Relaxed structures from a DFT study of Si on Be's site in BeO (P63mc)

They can include metastable forms and reference structures, such as a clean host or a free molecule. Learned potentials proposed many of the starting structures, and made any amorphous part.

A periodic cell (Be111O112Si, charge -4), relaxed in r2SCAN:
224
Lattice="-1.3454 11.6517 -4.3705 -9.4179 6.991 4.3705 9.4179 -2.3303 8.741" pbc="T T T"
O -1.344 8.497 -2.703
O -2.682 10.744 -2.628
O -0.005 10.738 -2.622
Be -2.691 12.419 -2.56
O -4.145 13.269 -2.607
Be -1.346 10.045 -2.098
O -1.341 5.403 -0.528
O 0.004 7.744 -0.523
O -2.687 7.754 -0.526
O -4.052 10.069 -0.513
O -1.342 10.069 -0.472
O 1.367 10.067 -0.499
O -5.423 12.429 -0.51
O -6.745 14.772 -0.529
O -2.759 12.389 -0.419
Be -2.689 6.201 -0.004
Be -0.001 6.181 0.002
Be -4.047 8.542 0.012
Be -1.345 8.534 0.02
Be 1.348 8.533 0.013
Be -2.703 10.896 0.033
Be 0.005 10.897 0.023
Be 2.701 10.875 0.019
Be -6.735 13.207 0.013
Be -4.028 13.182 0.028
Be -5.4 15.545 0.015
Be -8.083 15.55 0.004
Be -1.366 3.881 0.144
Be 1.364 3.879 0.147
Be -5.391 10.871 0.065
Be -9.447 17.855 0.095
O -0.002 3.074 0.202
O -8.086 10.91 1.522
O -5.394 6.228 1.643
O -6.757 8.495 1.567
O 4.045 8.561 1.639
O -5.289 10.93 1.628
O -9.419 13.197 1.642
O -4.075 3.909 1.656
O -2.711 6.238 1.652
O 0 6.21 1.663
O 2.704 6.245 1.654
O -4.056 8.542 1.655
O -1.345 8.531 1.664
O 1.353 8.543 1.659
O -2.675 10.849 1.69
O 0.011 10.855 1.684
O 2.711 10.873 1.66
O -6.743 13.204 1.659
O -4.056 13.229 1.683
O -8.07 15.514 1.661
O -5.407 15.547 1.657
O -1.463 3.96 1.772
O 1.459 3.957 1.775
O -1.35 13.196 1.777
Be 1.345 0.764 1.863
Be -0.004 3.103 1.923
O -0.009 1.528 2.143
Be -4.064 5.453 2.176
Be -1.375 5.466 2.229
Be 1.371 5.465 2.229
Be 4.053 5.454 2.176
Be -5.444 7.802 2.171
Be -2.718 7.784 2.176
Be 0.004 7.769 2.179
Be 2.717 7.791 2.175
Be -4.072 10.124 2.173
Be -1.343 10.107 2.185
Be 1.361 10.117 2.182
Be 4.097 10.137 2.171
Be -8.075 12.376 2.165
Be -5.381 12.388 2.173
Be -2.672 12.443 2.15
Be -0.03 12.448 2.161
Be -9.418 14.73 2.19
Be -6.734 14.739 2.189
Be -4.044 14.754 2.167
Be -8.075 17.063 2.235
Be -2.746 3.136 2.267
Be 2.744 3.135 2.269
Be -7.42 9.714 2.437
Be -0.013 1.529 3.789
O 5.394 3.121 3.825
O -6.756 5.455 3.835
O -4.066 5.453 3.831
O 4.053 5.453 3.825
O -5.413 7.784 3.844
O -2.713 7.788 3.82
O 0.004 7.789 3.823
O 2.719 7.796 3.819
O 5.408 7.789 3.829
O -4.048 10.101 3.845
O -1.344 10.112 3.838
O 1.36 10.113 3.83
O 4.065 10.119 3.841
O -8.082 12.391 3.845
O -5.397 12.423 3.849
O -6.733 14.744 3.842
O -4.059 14.751 3.814
O 1.406 0.734 3.92
O 4.065 0.758 3.86
O -2.729 3.123 3.886
O 2.723 3.116 3.888
O -0.003 3.176 3.876
O -1.362 5.484 3.857
O 1.362 5.484 3.856
O -6.765 10.079 3.911
O -2.709 12.431 3.859
O 0.012 12.432 3.862
Be -2.721 6.235 4.349
Be 2.717 6.239 4.348
Be -1.362 8.566 4.335
Be 1.369 8.567 4.335
Be -5.402 10.867 4.346
Be -1.349 13.227 4.346
Be 2.676 1.527 4.392
Be 5.391 1.55 4.428
Be -1.332 3.862 4.352
Be 1.327 3.861 4.352
Be 4.052 3.887 4.39
Be -5.418 6.235 4.37
Be 0.001 6.229 4.352
Be 5.393 6.231 4.366
Be -4.061 8.561 4.364
Be 4.074 8.573 4.366
Be -2.705 10.892 4.358
Be 0.004 10.895 4.359
Be 2.709 10.889 4.362
Be -6.733 13.189 4.368
Be -4.044 13.204 4.36
Be -5.38 15.54 4.359
O -8.081 7.776 4.516
Be 6.755 8.527 4.458
Be -6.716 8.562 4.512
O 6.722 10.101 4.503
Be 5.363 10.897 4.505
O -2.702 15.516 5.922
O 2.686 1.547 6.048
O 5.291 1.615 5.989
O -1.364 3.876 5.987
O 1.362 3.873 5.987
O 4.041 3.913 6.024
O 6.735 3.877 6.014
O -5.405 6.222 6.027
O -2.728 6.233 5.973
O 0 6.231 5.982
O 2.725 6.241 5.971
O 5.387 6.201 6.016
O -4.023 8.556 6.014
O -1.362 8.571 5.962
O 1.37 8.573 5.962
O 4.058 8.559 6.017
O -5.348 10.903 6.029
O -2.687 10.895 6.012
O -0.006 10.891 6.009
O 2.675 10.89 6.016
O -4.033 13.226 6.02
O -1.348 13.231 6.022
O 1.339 13.22 6.024
O -6.619 8.607 6.139
Be -1.394 5.413 6.446
Be 1.396 5.414 6.444
Be 0.004 7.827 6.442
Be 4.073 0.805 6.54
Be 0 3.066 6.496
Be 2.702 3.094 6.528
Be 5.388 3.066 6.537
Be 8.073 3.055 6.533
Be -4.059 5.446 6.546
Be 4.049 5.439 6.545
Be -2.698 7.779 6.53
Be 2.712 7.782 6.529
Be -1.352 10.123 6.529
Be 1.343 10.125 6.532
Be -2.68 12.459 6.543
Be -0.014 12.461 6.543
Be -4.01 14.796 6.53
Be 6.728 5.413 6.56
Be 5.386 7.748 6.607
Be -5.358 7.779 6.613
Be -4.027 10.113 6.554
Be 4.014 10.109 6.613
Be 2.675 12.446 6.554
Be -1.345 14.874 6.562
Be 7.426 0.394 6.806
O -1.415 5.408 8.024
O 1.417 5.406 8.024
O 0.001 7.856 8.017
O 4.05 0.779 8.215
O -0.001 3.128 8.172
O 2.713 3.095 8.18
O 5.39 3.106 8.207
O -4.048 5.434 8.186
O 4.049 5.431 8.187
O -2.688 7.773 8.156
O 2.692 7.769 8.155
O -1.348 10.13 8.167
O 1.34 10.131 8.17
O -2.689 12.438 8.206
O -0.004 12.44 8.206
O -1.344 14.753 8.233
O 6.764 0.759 8.276
Be 0.002 6.219 8.285
Be 5.401 1.548 8.713
Be 2.698 1.555 8.732
Be -1.353 3.883 8.662
Be 1.355 3.88 8.66
Be 4.039 3.885 8.728
Be -2.686 6.223 8.697
Be 2.69 6.222 8.697
Be -1.358 8.56 8.665
Be 1.362 8.56 8.665
Be -2.691 10.877 8.734
Be -0.001 10.881 8.729
Be -1.346 13.209 8.751
O 0.004 6.217 9.748
O 1.357 3.86 10.292
O -2.66 6.167 10.309
O -1.326 8.58 10.262
Be -1.1 5.484 10.641
Be 1.109 5.48 10.639
Be 0.003 7.613 10.579
Be 2.664 3.143 10.905
Si 0.007 6.302 12.2

A periodic cell (Be111O112Si, charge -3, atomic moments summing to 0.6 μB), relaxed in r2SCAN:
224
Lattice="-1.3454 11.6517 -4.3705 -9.4179 6.991 4.3705 9.4179 -2.3303 8.741" pbc="T T T"
O -1.339 8.542 -2.717
O -0.015 10.889 -2.659
O -2.759 10.771 -2.607
O -4.161 13.201 -2.608
Be -1.361 10.096 -2.15
Be -2.758 12.391 -2.144
O 0.057 3.578 -0.754
O -1.365 5.641 -0.577
O -2.712 7.82 -0.533
O 0.024 7.819 -0.534
O -4.072 10.088 -0.496
O -1.342 10.107 -0.493
O 1.363 10.107 -0.531
O -5.411 12.407 -0.497
O -2.74 12.401 -0.454
O -6.695 14.717 -0.535
Be -2.668 6.235 -0.016
Be -0.015 6.222 -0.033
Be -4.044 8.548 0.012
Be -1.341 8.55 -0.003
Be 1.36 8.563 -0.008
Be -5.395 10.87 0.02
Be -2.708 10.863 0.023
Be 0.02 10.862 0.028
Be -6.732 13.2 0.012
Be -4.057 13.198 0.021
Be -8.046 15.548 -0.016
Be -1.214 3.309 0.109
Si -0.413 1.322 0.324
O -5.367 6.23 1.64
O 0.013 6.221 1.648
O -6.675 8.582 1.582
O -8.016 10.905 1.581
O 2.687 10.884 1.65
O -9.399 13.213 1.637
O -5.381 15.549 1.647
O -4.035 3.895 1.653
O -1.342 3.868 1.71
O 1.352 3.903 1.655
O -2.687 6.226 1.651
O 2.712 6.233 1.66
O -1.332 8.544 1.655
O -4.015 8.552 1.656
O 1.36 8.551 1.654
O 4.052 8.561 1.655
O -5.363 10.888 1.665
O -2.683 10.87 1.676
O 0.006 10.864 1.677
O -6.713 13.223 1.657
O -4.039 13.216 1.672
O -1.342 13.203 1.652
O -8.063 15.536 1.652
O 0.069 1.595 2.136
Be -1.343 5.425 2.142
Be -8.086 17.1 2.145
Be -2.702 3.097 2.219
Be 2.68 3.102 2.17
Be -4.03 5.445 2.185
Be 1.354 5.447 2.171
Be 4.043 5.44 2.187
Be -5.372 7.774 2.195
Be -2.679 7.766 2.182
Be 0.012 7.763 2.174
Be 2.709 7.782 2.191
Be -6.722 10.103 2.173
Be -4.03 10.099 2.195
Be -1.34 10.093 2.192
Be 1.355 10.101 2.195
Be 4.053 10.119 2.21
Be -8.064 12.438 2.196
Be -5.38 12.437 2.196
Be -2.686 12.434 2.181
Be 0.003 12.431 2.181
Be -9.409 14.764 2.185
Be -6.725 14.774 2.185
Be -4.045 14.768 2.184
Be 1.392 0.767 2.288
Be 0.015 3.154 2.288
O 6.327 9.868 3.511
O -7.644 7.586 3.618
O 4.053 0.784 3.833
O 2.689 3.101 3.841
O 5.382 3.112 3.827
O -6.567 5.322 3.793
O -3.984 5.436 3.834
O 1.356 5.447 3.836
O 4.025 5.415 3.835
O -1.331 5.452 3.836
O -5.256 7.782 3.834
O -2.648 7.779 3.836
O 0.011 7.773 3.832
O 2.679 7.764 3.838
O -6.702 10.116 3.824
O -4.018 10.113 3.843
O -1.343 10.104 3.841
O 1.325 10.101 3.84
O -5.362 12.444 3.845
O -2.684 12.436 3.837
O 0.003 12.431 3.832
O -7.999 12.537 3.838
O -6.696 14.797 3.84
O -4.038 14.764 3.822
O 1.41 0.75 3.942
O -2.683 3.108 3.875
O 0.01 3.176 3.943
O 5.331 7.694 3.852
O 3.949 10.096 3.853
Be 0.001 1.553 4.327
Be -5.389 6.202 4.335
Be -6.673 8.518 4.329
Be -8.069 10.942 4.33
Be 4.042 -0.769 4.366
Be 2.715 1.552 4.402
Be 5.388 1.562 4.363
Be -4.034 3.888 4.364
Be -1.348 3.909 4.395
Be 1.361 3.903 4.398
Be 4.034 3.876 4.367
Be -2.673 6.219 4.357
Be 0.006 6.217 4.358
Be 2.695 6.216 4.364
Be 5.376 6.199 4.378
Be 1.349 8.549 4.366
Be 4.039 8.548 4.371
Be -3.991 8.552 4.368
Be -1.326 8.55 4.365
Be 6.756 8.581 4.391
Be -5.381 10.88 4.364
Be -2.687 10.886 4.37
Be -0.002 10.883 4.369
Be 2.677 10.88 4.382
Be -4.027 13.215 4.374
Be -1.337 13.208 4.365
Be -6.698 13.251 4.375
Be -5.364 15.561 4.374
Be -8.508 6.616 4.48
O -2.677 15.485 5.925
O 2.703 1.561 6.044
O 5.37 1.571 6.006
O -1.352 3.9 6.042
O 1.362 3.893 6.039
O 4.032 3.878 6.015
O 6.716 3.896 6.004
O -5.377 6.225 6.014
O -2.685 6.226 6.014
O 0.004 6.218 6.014
O 2.688 6.21 6.015
O 5.36 6.183 6.027
O -6.711 8.544 6.024
O 1.338 8.545 6.014
O 4.011 8.532 6.032
O -4.02 8.558 6.019
O -1.337 8.551 6.013
O -5.38 10.878 6.019
O -2.69 10.879 6.018
O -0.01 10.876 6.014
O 2.652 10.874 6.029
O -4.031 13.202 6.021
O -1.34 13.188 6.006
O 1.348 13.191 6.005
Be 6.734 0.794 6.536
Be 0.006 3.103 6.537
Be -4.045 5.45 6.537
Be -5.375 7.772 6.539
Be -2.687 7.779 6.54
Be 2.686 7.765 6.545
Be -1.331 14.76 6.536
Be 4.048 0.782 6.568
Be 2.703 3.108 6.568
Be 5.393 3.115 6.555
Be 8.082 3.114 6.607
Be -1.343 5.45 6.555
Be 1.348 5.442 6.559
Be 4.035 5.423 6.553
Be 6.729 5.439 6.559
Be 5.34 7.727 6.589
Be 0.002 7.77 6.551
Be -4.036 10.105 6.551
Be -1.346 10.107 6.552
Be 1.33 10.106 6.553
Be 3.979 10.085 6.589
Be -2.684 12.436 6.56
Be 0.01 12.437 6.555
Be 2.692 12.432 6.559
Be -4.015 14.769 6.58
O 4.033 0.785 8.21
O 6.685 0.774 8.163
O 0.011 3.098 8.172
O 2.703 3.107 8.2
O 5.38 3.122 8.199
O -4.034 5.449 8.182
O -1.339 5.448 8.192
O 1.348 5.442 8.195
O 4.036 5.432 8.192
O -2.69 7.788 8.169
O 0.001 7.774 8.189
O 2.688 7.769 8.179
O -1.344 10.11 8.188
O 1.337 10.103 8.191
O -2.689 12.419 8.203
O 0.008 12.422 8.199
O -1.373 14.724 8.163
Be 2.7 1.558 8.747
Be 5.41 1.565 8.736
Be -1.334 3.869 8.7
Be 1.353 3.874 8.729
Be 4.045 3.886 8.748
Be -2.702 6.24 8.699
Be 2.704 6.223 8.72
Be -1.35 8.561 8.727
Be 1.357 8.555 8.719
Be -2.685 10.882 8.744
Be 0.002 10.883 8.743
Be -1.325 13.225 8.733
Be 6.771 -0.769 8.76
Be 0.011 6.225 8.753
O 1.348 3.85 10.331
O -2.731 6.257 10.295
O -1.375 8.569 10.329
O 0.008 6.223 10.385
Be -1.392 5.415 10.786
Be 1.415 5.42 10.894
Be 0.017 7.843 10.894
Be 2.697 3.114 10.977

A periodic cell (Be111O112Si, charge -1, atomic moments summing to 0.5 μB), relaxed in r2SCAN:
224
Lattice="-1.3454 11.6517 -4.3705 -9.4179 6.991 4.3705 9.4179 -2.3303 8.741" pbc="T T T"
O -1.346 8.517 -2.72
O -2.743 10.776 -2.718
O 0.052 10.775 -2.716
O -4.037 13.191 -2.682
Be -1.345 10.073 -2.184
Be -2.751 12.304 -2.104
O -1.357 5.449 -0.533
O -2.697 7.772 -0.535
O 0.002 7.768 -0.535
O -4.047 10.081 -0.529
O -1.345 10.093 -0.527
O 1.359 10.083 -0.523
O -5.395 12.423 -0.53
O -2.734 12.393 -0.474
O -6.724 14.76 -0.537
Be -1.324 3.787 0.036
Be -2.683 6.21 0.002
Be 0 6.196 -0.003
Be -4.044 8.536 0.005
Be -1.346 8.538 -0.002
Be 1.35 8.535 0.003
Be -5.383 10.871 -0.003
Be -2.7 10.853 0.024
Be 0.01 10.853 0.026
Be 2.698 10.87 0.006
Be -6.731 13.206 -0.002
Be -4.051 13.202 0.019
Be -8.068 15.529 -0.002
Be -9.421 17.846 0.009
Si -0.004 1.917 0.29
O -8.024 10.903 1.543
O -6.739 8.549 1.641
O -5.371 10.878 1.643
O -9.417 13.191 1.643
O -6.719 13.205 1.648
O -1.346 13.204 1.643
O -8.057 15.503 1.649
O -4.047 3.889 1.651
O -1.423 4.022 1.729
O 1.417 4.018 1.725
O -5.392 6.22 1.652
O -2.717 6.259 1.656
O -0.002 6.254 1.661
O 2.712 6.259 1.657
O -4.052 8.553 1.656
O -1.351 8.554 1.653
O 1.352 8.556 1.656
O 4.047 8.562 1.652
O -2.69 10.866 1.667
O 0.002 10.866 1.67
O 2.698 10.877 1.658
O -4.042 13.209 1.665
O -5.378 15.536 1.653
O -0.001 1.11 1.852
Be -0.004 3.217 2.02
Be -2.682 3.126 2.203
Be 2.676 3.121 2.202
Be -4.039 5.446 2.183
Be 4.033 5.444 2.181
Be -1.367 5.511 2.211
Be 1.362 5.509 2.21
Be -5.401 7.775 2.195
Be -2.707 7.788 2.188
Be 0 7.787 2.185
Be 2.705 7.79 2.188
Be -6.729 10.111 2.164
Be -4.042 10.101 2.191
Be -1.347 10.097 2.194
Be 1.354 10.102 2.193
Be 4.056 10.112 2.195
Be -8.067 12.415 2.191
Be -5.383 12.428 2.19
Be -2.69 12.43 2.178
Be -0.003 12.43 2.179
Be -9.414 14.739 2.186
Be -6.717 14.745 2.189
Be -4.032 14.762 2.182
Be -8.045 17.042 2.19
Be 1.404 0.651 2.267
O -9.417 10.28 3.458
O 4.045 0.77 3.843
O -0.002 3.097 3.793
O 5.38 3.109 3.833
O -6.725 5.431 3.831
O -4.038 5.444 3.836
O 4.031 5.437 3.834
O -8.107 7.747 3.82
O -5.405 7.775 3.844
O -2.701 7.781 3.84
O -0.001 7.787 3.839
O 2.697 7.782 3.839
O 5.381 7.765 3.829
O -6.7 10.111 3.808
O -4.037 10.102 3.838
O -1.346 10.105 3.84
O 1.355 10.106 3.84
O 4.063 10.109 3.844
O -8.061 12.439 3.838
O -5.377 12.434 3.84
O -2.69 12.432 3.833
O -0.004 12.432 3.834
O -6.719 14.761 3.839
O -4.033 14.762 3.836
O 1.384 0.741 3.898
O -2.699 3.104 3.853
O 2.694 3.101 3.852
O -1.346 5.471 3.861
O 1.342 5.47 3.86
Be -0.002 1.547 4.331
Be -1.334 3.883 4.34
Be 1.33 3.881 4.339
Be 2.702 1.548 4.388
Be 5.38 1.554 4.364
Be -4.035 3.889 4.372
Be 4.03 3.882 4.37
Be -5.388 6.222 4.37
Be -2.696 6.224 4.374
Be -0.002 6.233 4.379
Be 2.691 6.223 4.373
Be 5.374 6.21 4.367
Be 6.732 8.525 4.379
Be -6.789 8.581 4.402
Be -4.056 8.55 4.369
Be -1.351 8.554 4.367
Be 1.349 8.555 4.367
Be 4.048 8.558 4.37
Be -8.094 10.781 4.401
Be -5.385 10.881 4.369
Be -2.696 10.88 4.366
Be 0.003 10.881 4.364
Be 2.711 10.882 4.367
Be -6.735 13.201 4.374
Be -4.037 13.208 4.368
Be -1.348 13.207 4.367
Be -5.378 15.538 4.371
O 6.738 -0.77 6.011
O 2.694 1.553 6.035
O 5.37 1.557 6.011
O -1.342 3.884 6.009
O 1.339 3.881 6.009
O 4.028 3.878 6.021
O 6.718 3.882 6.016
O -5.373 6.205 6.025
O -2.696 6.218 6.019
O -0.002 6.222 6.024
O 2.69 6.213 6.018
O 5.363 6.183 6.018
O -4.042 8.548 6.017
O 4.03 8.54 6.019
O -1.35 8.55 6.013
O 1.345 8.551 6.013
O -5.377 10.878 6.022
O -2.695 10.879 6.014
O 0 10.88 6.009
O 2.693 10.879 6.014
O -4.033 13.211 6.02
O -1.345 13.205 6.02
O 1.341 13.205 6.019
O -2.686 15.538 6.014
O -6.729 8.527 6.058
Be 6.729 0.792 6.534
Be -0.002 3.104 6.541
Be -1.349 5.435 6.538
Be 1.344 5.432 6.538
Be -2.701 7.77 6.54
Be -0.002 7.775 6.541
Be 2.692 7.765 6.541
Be -1.349 10.11 6.538
Be 1.348 10.11 6.539
Be 4.039 0.779 6.561
Be 2.683 3.106 6.551
Be 5.378 3.107 6.555
Be 8.069 3.094 6.561
Be -4.033 5.435 6.555
Be 4.026 5.423 6.555
Be 6.722 5.425 6.556
Be 5.355 7.722 6.558
Be -5.38 7.765 6.561
Be -4.043 10.102 6.551
Be 4.032 10.098 6.559
Be -2.694 12.431 6.552
Be 0 12.43 6.553
Be 2.694 12.433 6.553
Be -4.032 14.765 6.553
Be -1.346 14.759 6.556
O 8.11 -1.57 8.192
O 4.033 0.782 8.208
O 6.699 0.794 8.179
O 0 3.107 8.2
O 2.687 3.107 8.205
O 5.374 3.114 8.207
O -4.031 5.437 8.206
O -1.351 5.434 8.185
O 1.349 5.432 8.184
O 4.031 5.432 8.205
O -2.703 7.764 8.178
O -0.002 7.775 8.178
O 2.699 7.759 8.179
O -1.349 10.115 8.175
O 1.344 10.114 8.177
O -2.697 12.428 8.203
O 0.001 12.427 8.204
O -1.345 14.742 8.211
Be 2.689 1.554 8.738
Be 5.382 1.562 8.738
Be -1.343 3.885 8.733
Be 1.344 3.883 8.732
Be 4.032 3.884 8.742
Be -2.688 6.216 8.731
Be 0 6.204 8.696
Be 2.687 6.212 8.731
Be -1.371 8.563 8.682
Be 1.369 8.561 8.682
Be -2.694 10.875 8.737
Be -0.001 10.872 8.734
Be -1.347 13.193 8.743
Be 6.789 -0.734 8.774
O 0.001 6.21 10.32
O -1.394 8.573 10.285
O 1.341 3.882 10.383
Be 0 7.82 10.695
Be 2.687 3.109 10.924
Be -1.324 5.449 10.907
Be 1.326 5.446 10.908

A periodic cell (Be111O112Si, charge +1, atomic moments summing to 0.6 μB), relaxed in r2SCAN:
224
Lattice="-1.3454 11.6517 -4.3705 -9.4179 6.991 4.3705 9.4179 -2.3303 8.741" pbc="T T T"
O -1.344 8.542 -2.715
O -2.694 10.868 -2.712
O 0.003 10.872 -2.723
O -4.044 13.204 -2.712
Be -1.345 10.085 -2.169
Be -2.763 12.386 -2.127
O -0.119 3.196 -0.637
O -1.366 5.465 -0.537
O -2.696 7.777 -0.532
O 0.003 7.766 -0.53
O -4.036 10.096 -0.532
O -1.343 10.098 -0.529
O 1.347 10.096 -0.53
O -5.383 12.429 -0.532
O -2.704 12.421 -0.513
O -6.722 14.748 -0.531
Be -1.434 3.959 0
Be -2.707 6.236 0.003
Be 0.002 6.217 0.004
Be -4.04 8.546 0.004
Be -1.345 8.541 0.006
Be 1.349 8.541 0.006
Be -5.378 10.876 -0.002
Be -2.693 10.864 0.018
Be 0.003 10.862 0.018
Be 2.695 10.871 0.007
Be -6.728 13.2 0.004
Be -4.047 13.208 0.018
Be -1.351 13.2 0.019
Be -8.062 15.509 0.003
Be -5.385 15.536 0.006
Be -9.397 17.751 0.001
Si 0.214 1.677 0.05
O -1.346 3.886 1.647
O -6.724 8.542 1.635
O -8.072 10.878 1.635
O -5.376 10.878 1.643
O -0.056 1.52 1.73
O -4.038 3.885 1.656
O 1.341 3.899 1.679
O -5.385 6.214 1.653
O -2.696 6.217 1.654
O -0.002 6.218 1.655
O 2.694 6.219 1.655
O -4.04 8.544 1.655
O -1.346 8.545 1.654
O 1.349 8.545 1.655
O 4.045 8.548 1.656
O -2.69 10.872 1.658
O 0.003 10.872 1.658
O 2.7 10.873 1.657
O -9.418 13.202 1.654
O -6.728 13.202 1.656
O -4.038 13.207 1.658
O -1.347 13.202 1.654
O -8.071 15.529 1.655
O -5.382 15.533 1.655
Be 1.403 0.738 2.249
Be -2.702 3.113 2.201
Be 2.698 3.111 2.204
Be -0.003 3.175 2.249
Be -4.039 5.441 2.19
Be 4.038 5.442 2.187
Be -1.35 5.457 2.192
Be 1.349 5.461 2.198
Be -5.38 7.767 2.19
Be -2.692 7.772 2.19
Be 0 7.773 2.188
Be 2.696 7.773 2.188
Be -6.715 10.105 2.163
Be -4.035 10.097 2.188
Be -1.344 10.096 2.192
Be 1.351 10.096 2.19
Be 4.043 10.098 2.187
Be -8.071 12.43 2.19
Be -5.381 12.43 2.19
Be -2.693 12.426 2.191
Be 0.001 12.426 2.19
Be -9.416 14.754 2.191
Be -6.724 14.754 2.191
Be -4.037 14.759 2.192
Be -8.057 17.074 2.194
O -8.055 7.62 3.734
O 4.038 0.772 3.844
O -2.691 3.108 3.841
O 2.691 3.107 3.844
O 5.379 3.106 3.836
O -6.714 5.404 3.833
O -4.038 5.438 3.84
O -1.346 5.438 3.838
O 1.348 5.443 3.844
O 4.041 5.443 3.837
O -5.396 7.773 3.845
O -2.693 7.768 3.838
O 0.003 7.77 3.838
O 2.702 7.774 3.839
O 5.402 7.789 3.842
O -6.689 10.12 3.808
O -4.028 10.099 3.838
O -1.342 10.097 3.838
O 1.354 10.098 3.837
O 4.066 10.104 3.842
O -8.072 12.414 3.846
O -5.374 12.436 3.84
O -2.69 12.428 3.838
O -0.001 12.427 3.836
O -6.724 14.757 3.841
O -4.032 14.762 3.843
O 1.347 0.771 3.852
O -0.003 3.11 3.853
Be 2.7 1.554 4.385
Be 5.38 1.554 4.37
Be -1.355 3.891 4.386
Be 1.353 3.892 4.384
Be 4.04 3.887 4.372
Be -5.379 6.213 4.374
Be -2.693 6.217 4.372
Be 0 6.219 4.373
Be 2.696 6.22 4.372
Be 5.385 6.213 4.371
Be -4.036 8.546 4.372
Be -1.345 8.545 4.37
Be 1.349 8.546 4.37
Be 4.043 8.548 4.376
Be 6.747 8.504 4.395
Be -6.717 8.592 4.399
Be -8.026 10.861 4.4
Be -5.356 10.89 4.368
Be -2.685 10.874 4.371
Be 0.003 10.873 4.37
Be 2.691 10.876 4.372
Be -6.724 13.206 4.375
Be -4.031 13.21 4.374
Be -1.346 13.199 4.369
Be 1.341 13.2 4.368
Be -5.379 15.535 4.374
O 6.745 -0.775 6.034
O 2.692 1.55 6.025
O 5.378 1.555 6.022
O -1.348 3.884 6.026
O 1.346 3.882 6.025
O 4.036 3.884 6.02
O 6.72 3.89 6.019
O -5.38 6.209 6.026
O -2.692 6.212 6.022
O -0.001 6.214 6.022
O 2.692 6.214 6.021
O 5.38 6.214 6.02
O -6.717 8.532 6.049
O -4.036 8.543 6.022
O -1.347 8.545 6.02
O 1.346 8.544 6.02
O 4.038 8.545 6.024
O -5.384 10.875 6.022
O -2.693 10.876 6.02
O 0.001 10.873 6.019
O 2.691 10.872 6.02
O -4.032 13.212 6.027
O -1.346 13.199 6.021
O 1.347 13.194 6.019
O -2.679 15.549 6.034
Be 6.716 0.788 6.545
Be 8.062 3.125 6.544
Be 1.347 5.437 6.548
Be -2.691 7.766 6.549
Be -0.001 7.77 6.546
Be -1.347 10.101 6.549
Be -1.341 14.741 6.545
Be 4.036 0.775 6.558
Be -0.003 3.105 6.554
Be 2.694 3.104 6.553
Be 5.377 3.111 6.556
Be -4.032 5.433 6.559
Be -1.347 5.438 6.552
Be 4.035 5.435 6.553
Be 6.723 5.439 6.559
Be -5.362 7.758 6.568
Be 2.689 7.767 6.551
Be 5.37 7.754 6.563
Be -4.035 10.097 6.556
Be 1.342 10.097 6.552
Be 4.018 10.094 6.563
Be -2.692 12.425 6.555
Be 0.001 12.42 6.554
Be 2.69 12.423 6.559
Be -4.032 14.762 6.557
O 4.032 0.775 8.209
O 6.704 0.79 8.21
O -0.005 3.102 8.201
O 2.693 3.101 8.2
O 5.375 3.113 8.209
O -4.032 5.437 8.213
O -1.344 5.438 8.207
O 1.348 5.434 8.202
O 4.037 5.437 8.204
O -2.696 7.765 8.2
O -0.001 7.771 8.201
O 2.694 7.769 8.201
O -1.348 10.102 8.198
O 1.346 10.098 8.203
O -2.694 12.424 8.208
O 0.002 12.419 8.209
O -1.345 14.73 8.21
O 8.189 -1.487 8.253
Be 5.355 1.565 8.745
Be -1.342 3.883 8.735
Be 1.346 3.865 8.713
Be 4.031 3.886 8.739
Be -2.69 6.217 8.734
Be 0.003 6.216 8.704
Be 2.699 6.217 8.721
Be -1.36 8.554 8.711
Be 1.352 8.55 8.72
Be -2.696 10.873 8.737
Be 0 10.868 8.739
Be -1.348 13.175 8.745
Be 6.703 -0.74 8.765
O 1.349 3.853 10.357
O 0.014 6.222 10.375
O -1.369 8.563 10.357
Be 1.371 5.395 10.806
Be -0.024 7.81 10.806
Be 2.701 3.087 10.915
Be -1.327 5.447 10.879
